Relaxed structures: CsNa2LaI6

In CsNa2LaI6, a fraction x of the Na atoms was replaced by Li. Every composition used one cell of 10 atoms with 2 of these sites, and the atoms and the lattice relaxed.

CsNa2LaI6 (R3), relaxed in WC (GPAW):
{"group": "R3", "cell": {"a": 8.231, "c": 22.577}, "sites": [["Cs", "3a", 0, 0, 0.983], ["I", "9b", 0.0066, 0.3338, 0.1098], ["I", "9b", 0.1054, 0.7647, 0.2736], ["La", "3a", 0, 0, 0.5155], ["Na", "3a", 0, 0, 0.1868], ["Na", "3a", 0, 0, 0.7058]]}

CsNaLiLaI6 (R3), relaxed in PBEsol (our DFT code):
{"group": "R3", "cell": {"a": 8.023, "c": 22.246}, "sites": [["Cs", "3a", 0, 0, 0.023], ["I", "9b", 0.0049, 0.3154, 0.8877], ["I", "9b", 0.1149, 0.7787, 0.3939], ["La", "3a", 0, 0, 0.487], ["Li", "3a", 0, 0, 0.8096], ["Na", "3a", 0, 0, 0.2943]]}

CsNaLiLaI6 (R3), relaxed in WC (GPAW):
{"group": "R3", "cell": {"a": 8.037, "c": 22.328}, "sites": [["Cs", "3a", 0, 0, 0.0227], ["I", "9b", 0.0038, 0.3146, 0.8877], ["I", "9b", 0.1149, 0.7789, 0.3939], ["La", "3a", 0, 0, 0.4868], ["Li", "3a", 0, 0, 0.8099], ["Na", "3a", 0, 0, 0.2942]]}

CsNaLiLaI6 (R3), relaxed in PBEsol+D3 (SIESTA):
{"group": "R3", "cell": {"a": 7.97, "c": 21.274}, "sites": [["Cs", "3a", 0, 0, 0.9497], ["I", "9b", 0.0041, 0.551, 0.9451], ["I", "9b", 0.0336, 0.3518, 0.7807], ["La", "3a", 0, 0, 0.5124], ["Li", "3a", 0, 0, 0.1921], ["Na", "3a", 0, 0, 0.7098]]}

CsLi2LaI6 (R3), relaxed in PBEsol (our DFT code):
{"group": "R3", "cell": {"a": 7.925, "c": 21.189}, "sites": [["Cs", "3a", 0, 0, 0.9685], ["I", "9b", 0.0035, 0.3663, 0.4467], ["I", "9b", 0.1205, 0.7865, 0.2771], ["La", "3a", 0, 0, 0.5097], ["Li", "3a", 0, 0, 0.1905], ["Li", "3a", 0, 0, 0.7016]]}
